Crystal record: Cs2Rb2Cr2O5 (C2/c)

The starting structure is that of Cs4Fe2O5 (C2/c), with Fe replaced by Cr, and the Cs on one of its sites replaced by Rb.

VASP relaxed the atoms and the lattice in PBE+U, with PBE PAW potentials (O, Cr_pv, Rb_sv, Cs_sv), a 520 eV cutoff, Gaussian smearing of 0.05 eV, U = 3.7 eV on Cr d and 3×3×3 k-points along the computed cell's own vectors. r2SCAN was run once at that geometry, with no U, from the same starting spins. Its potential for Cr has the 3p shell in the core. The spins are collinear and spin–orbit coupling is left out, so no moment has an orbital part. An atom's moment is the part within a sphere round it, so the atoms' moments needn't add up to the cell's. In a test, such moments on V to Ni lay typically 0.2 to 0.4 μB from measured ordered moments. In a test, a search of spin orders like the one below ended with antiparallel spins for three in four known antiferromagnets, and with parallel ones for seven in eight ferromagnets.

Computing times, on virtual CPUs of a shared server
Method | k-points | Work | Runs | Total CPU time
PBE+U (VASP) | 3×3×3 | 1 cell of 22 atoms, relaxed | 12 | 7.3 h
r2SCAN (VASP) | 3×3×3 | 1 cell of 22 atoms, fixed geometry | 1 | 80 min
A total includes any relaxation, mostly from another method's geometry, and further runs for band edges, spin states, other properties or references, whose cells and meshes can differ.

The PBE+U formation energy is against the pure elements, each relaxed by the same method but with no U on Cr. It includes the fitted corrections of Wang et al. (2021) that the Materials Project uses: −0.687 eV for each O and −1.999 eV for each Cr. In a test on known compounds, such values lay typically 0.05 eV per atom from measured enthalpies, and over 0.18 in one case of ten. It doesn't show whether the crystal is stable against other compounds.

The crystal is monoclinic (C2/c). Its 22-atom cell in JSON:
{"lattice_angstrom": [[3.7803, -9.0246, 0.1883], [3.7803, 9.0246, 0.1883], [-1.877, 0.0, 7.1589]], "species": ["O", "O", "O", "O", "O", "O", "O", "O", "O", "O", "Cr", "Cr", "Cr", "Cr", "Rb", "Rb", "Rb", "Rb", "Cs", "Cs", "Cs", "Cs"], "fractional": [[0.2599, 0.9628, 0.6319], [0.0372, 0.7401, 0.8681], [0.7401, 0.0372, 0.3681], [0.9628, 0.2599, 0.1319], [0.5, 0.0, 0.0], [0.0, 0.5, 0.5], [0.6114, 0.7936, 0.9443], [0.2064, 0.3886, 0.5557], [0.3886, 0.2064, 0.0557], [0.7936, 0.6114, 0.4443], [0.3068, 0.9933, 0.9009], [0.0067, 0.6932, 0.5991], [0.6932, 0.0067, 0.0991], [0.9933, 0.3068, 0.4009], [0.4525, 0.8201, 0.6055], [0.1799, 0.5475, 0.8945], [0.5475, 0.1799, 0.3945], [0.8201, 0.4525, 0.1055], [0.531, 0.469, 0.75], [0.469, 0.531, 0.25], [0.9669, 0.0331, 0.75], [0.0331, 0.9669, 0.25]]}

Spin moments in μB, in the same order of atoms:
PBE+U: 0.00 0.00 0.00 0.00 0.00 0.00 0.03 −0.03 −0.03 0.03 2.80 −2.80 −2.80 2.80 0.00 0.00 0.00 0.00 0.00 0.00 0.00 0.00
r2SCAN: 0.00 0.00 0.00 0.00 0.00 0.00 0.01 −0.01 −0.01 0.01 2.63 −2.63 −2.63 2.63 0.00 0.00 0.00 0.00 0.00 0.00 0.00 0.00

Net spin moment of the 22-atom cell: PBE+U gives 0.00 μB, r2SCAN gives 0.00 μB
Formation energy: PBE+U gives −1.770 eV/atom
Volume: PBE+U gives 22.49 Å³ per atom

In PBE+U the state given has antiparallel spins that cancel, and a gap at the computed k-points. Its spins started with sizes of 4 μB on Cr. The crystal was first relaxed from a start with parallel spins, and two other patterns of signs were then tried at that geometry. The lower lay 27 meV per atom of Cr below the first state, so it was relaxed in its turn and is the one given. The first had parallel spins, with a net moment of 12.00 μB for this cell. An order that wasn't tried may lie lower. The relaxation kept the symmetry of the atoms and their starting spins. Any distortions of under 0.02 Å were then averaged out.